Relaxed structures: SnBr4

In SnBr4, every Sn atom was replaced by Si, Ge, Hf or Pb. Each began in the structure of SnBr4, and the atoms and the lattice relaxed within its symmetry.

SnBr4 (P-43m), relaxed in r2SCAN+rVV10 (VASP):
{"group": "P-43m", "cell": {"a": 5.617}, "sites": [["Br", "4e", 0.2526, 0.2526, 0.2526], ["Sn", "1a", 0, 0, 0]]}

SiBr4 (P-43m), relaxed in r2SCAN+D3(BJ) (VASP) (doubtful):
{"group": "P-43m", "cell": {"a": 5.614}, "sites": [["Br", "4e", 0.2256, 0.2256, 0.2256], ["Si", "1a", 0, 0, 0]]}

SiBr4 (P-43m), relaxed in rev-vdW-DF2 (Quantum ESPRESSO):
{"group": "P-43m", "cell": {"a": 5.609}, "sites": [["Br", "4e", 0.2281, 0.2281, 0.2281], ["Si", "1a", 0, 0, 0]]}

SiBr4 (P-43m), relaxed in LDA (GPAW):
{"group": "P-43m", "cell": {"a": 5.379}, "sites": [["Br", "4e", 0.2352, 0.2352, 0.2352], ["Si", "1a", 0, 0, 0]]}

SiBr4 (P-43m), relaxed in r2SCAN+rVV10 (VASP):
{"group": "P-43m", "cell": {"a": 5.561}, "sites": [["Br", "4e", 0.2279, 0.2279, 0.2279], ["Si", "1a", 0, 0, 0]]}

GeBr4 (P-43m), relaxed in rev-vdW-DF2 (Quantum ESPRESSO):
{"group": "P-43m", "cell": {"a": 5.627}, "sites": [["Br", "4e", 0.2367, 0.2367, 0.2367], ["Ge", "1a", 0, 0, 0]]}

GeBr4 (P-43m), relaxed in LDA (GPAW):
{"group": "P-43m", "cell": {"a": 5.369}, "sites": [["Br", "4e", 0.2452, 0.2452, 0.2452], ["Ge", "1a", 0, 0, 0]]}

GeBr4 (P-43m), relaxed in r2SCAN+rVV10 (VASP):
{"group": "P-43m", "cell": {"a": 5.572}, "sites": [["Br", "4e", 0.2365, 0.2365, 0.2365], ["Ge", "1a", 0, 0, 0]]}

HfBr4 (P-43m), relaxed in r2SCAN+D3(BJ) (VASP) (doubtful):
{"group": "P-43m", "cell": {"a": 5.708}, "sites": [["Br", "4e", 0.2471, 0.2471, 0.2471], ["Hf", "1a", 0, 0, 0]]}

HfBr4 (P-43m), relaxed in rev-vdW-DF2 (Quantum ESPRESSO):
{"group": "P-43m", "cell": {"a": 5.74}, "sites": [["Br", "4e", 0.2475, 0.2475, 0.2475], ["Hf", "1a", 0, 0, 0]]}

HfBr4 (P-43m), relaxed in LDA (GPAW):
{"group": "P-43m", "cell": {"a": 5.481}, "sites": [["Br", "4e", 0.2555, 0.2555, 0.2555], ["Hf", "1a", 0, 0, 0]]}

HfBr4 (P-43m), relaxed in r2SCAN+rVV10 (VASP):
{"group": "P-43m", "cell": {"a": 5.657}, "sites": [["Br", "4e", 0.2494, 0.2494, 0.2494], ["Hf", "1a", 0, 0, 0]]}

PbBr4 (P-43m), relaxed in r2SCAN+D3(BJ) (VASP):
{"group": "P-43m", "cell": {"a": 5.653}, "sites": [["Br", "4e", 0.2611, 0.2611, 0.2611], ["Pb", "1a", 0, 0, 0]]}

PbBr4 (P-43m), relaxed in rev-vdW-DF2 (Quantum ESPRESSO):
{"group": "P-43m", "cell": {"a": 5.648}, "sites": [["Br", "4e", 0.2646, 0.2646, 0.2646], ["Pb", "1a", 0, 0, 0]]}

PbBr4 (P-43m), relaxed in LDA (GPAW):
{"group": "P-43m", "cell": {"a": 5.393}, "sites": [["Br", "4e", 0.2734, 0.2734, 0.2734], ["Pb", "1a", 0, 0, 0]]}

PbBr4 (P-43m), relaxed in r2SCAN+rVV10 (VASP):
{"group": "P-43m", "cell": {"a": 5.608}, "sites": [["Br", "4e", 0.2635, 0.2635, 0.2635], ["Pb", "1a", 0, 0, 0]]}

PbBr4 (P-43m), held on the lattice of SnBr4, relaxed in r2SCAN+D3(BJ) (VASP):
{"group": "P-43m", "cell": {"a": 5.672}, "sites": [["Br", "4e", 0.2603, 0.2603, 0.2603], ["Pb", "1a", 0, 0, 0]]}

PbBr4 (P-43m), held on the lattice of SnBr4, relaxed in rev-vdW-DF2 (Quantum ESPRESSO):
{"group": "P-43m", "cell": {"a": 5.672}, "sites": [["Br", "4e", 0.2635, 0.2635, 0.2635], ["Pb", "1a", 0, 0, 0]]}

PbBr4 (P-43m), held on the lattice of SnBr4, relaxed in LDA (GPAW):
{"group": "P-43m", "cell": {"a": 5.419}, "sites": [["Br", "4e", 0.2721, 0.2721, 0.2721], ["Pb", "1a", 0, 0, 0]]}

PbBr4 (P-43m), held on the lattice of SnBr4, relaxed in r2SCAN+rVV10 (VASP):
{"group": "P-43m", "cell": {"a": 5.617}, "sites": [["Br", "4e", 0.2631, 0.2631, 0.2631], ["Pb", "1a", 0, 0, 0]]}
